NiZnGe2O6 (C2/c)

The starting structure is Materials Project mp-1043166.

VASP relaxed the atoms and the lattice in PBE+U, with PBE PAW potentials (O, Ni_pv, Zn, Ge_d), a 520 eV cutoff, Gaussian smearing of 0.05 eV, U = 6.2 eV on Ni d and 4×4×5 k-points along the computed cell's own vectors. r2SCAN was run once at that geometry, with no U, from the same starting spins. The spins are collinear and spin–orbit coupling is left out, so no moment has an orbital part. An atom's moment is the part within a sphere round it, so the atoms' moments needn't add up to the cell's. In a test, such moments on V to Ni lay typically 0.2 to 0.4 μB from measured ordered moments. In a test, a search of spin orders like the one below ended with antiparallel spins for three in four known antiferromagnets, and with parallel ones for seven in eight ferromagnets.

Computing times, on virtual CPUs of a shared server
Method | k-points | Work | Runs | Total CPU time
PBE+U (VASP) | 4×4×5 | 1 cell of 20 atoms, relaxed | 3 | 88 min
r2SCAN (VASP) | 4×4×5 | 1 cell of 20 atoms, fixed geometry | 1 | 70 min
A total includes any relaxation, mostly from another method's geometry, and further runs for band edges, spin states, other properties or references, whose cells and meshes can differ.

The PBE+U formation energy is against the pure elements, each relaxed by the same method but with no U on Ni. It includes the fitted corrections of Wang et al. (2021) that the Materials Project uses: −0.687 eV for each O and −2.541 eV for each Ni. In a test on known compounds, such values lay typically 0.05 eV per atom from measured enthalpies, and over 0.18 in one case of ten. It doesn't show whether the crystal is stable against other compounds.

The crystal is monoclinic (C2/c). Its 20-atom cell in POSCAR format:
NiZnGe2O6
1.0
4.9147 -4.5586 0.0102
4.9147 4.5586 0.0102
-1.2008 0 5.1107
O Ni Zn Ge
12 2 2 4
Direct
0.7074 0.5738 0.0804
0.4262 0.2926 0.4196
0.2926 0.4262 0.9196
0.5738 0.7074 0.5804
0.8631 0.3712 0.6161
0.6288 0.1369 0.8839
0.1369 0.6288 0.3839
0.3712 0.8631 0.1161
0.7981 0.9723 0.3679
0.0277 0.2019 0.1321
0.2019 0.0277 0.6321
0.9723 0.7981 0.8679
0.9077 0.0923 0.75
0.0923 0.9077 0.25
0.7362 0.2638 0.25
0.2638 0.7362 0.75
0.6071 0.7934 0.2807
0.2066 0.3929 0.2193
0.3929 0.2066 0.7193
0.7934 0.6071 0.7807

Spin moments in μB, in the same order of atoms:
PBE+U: 0.00 0.00 0.00 0.00 0.03 0.03 0.03 0.03 0.05 0.05 0.05 0.05 1.80 1.80 0.00 0.00 0.01 0.01 0.01 0.01
r2SCAN: 0.00 0.00 0.00 0.00 0.04 0.04 0.04 0.04 0.07 0.07 0.07 0.07 1.70 1.70 0.00 0.00 0.01 0.01 0.01 0.01

Property | Method and value
Net spin moment of the 20-atom cell | PBE+U gives 4.00 μB, r2SCAN gives 4.00 μB
Formation energy | PBE+U gives −1.875 eV/atom
Volume | PBE+U gives 11.46 Å³ per atom

In PBE+U the state given has parallel spins, and a gap at the computed k-points. Its spins started with sizes of 3 μB on Ni. The crystal was first relaxed from a start with parallel spins, and one other pattern of signs was then tried at that geometry. The first state is the one given. The other had antiparallel spins that cancel, and lay within 1 meV per atom of Ni of it, above or below. So small a difference leaves the true order open. The relaxation kept the symmetry of the atoms and their starting spins. Any distortions of under 0.02 Å were then averaged out.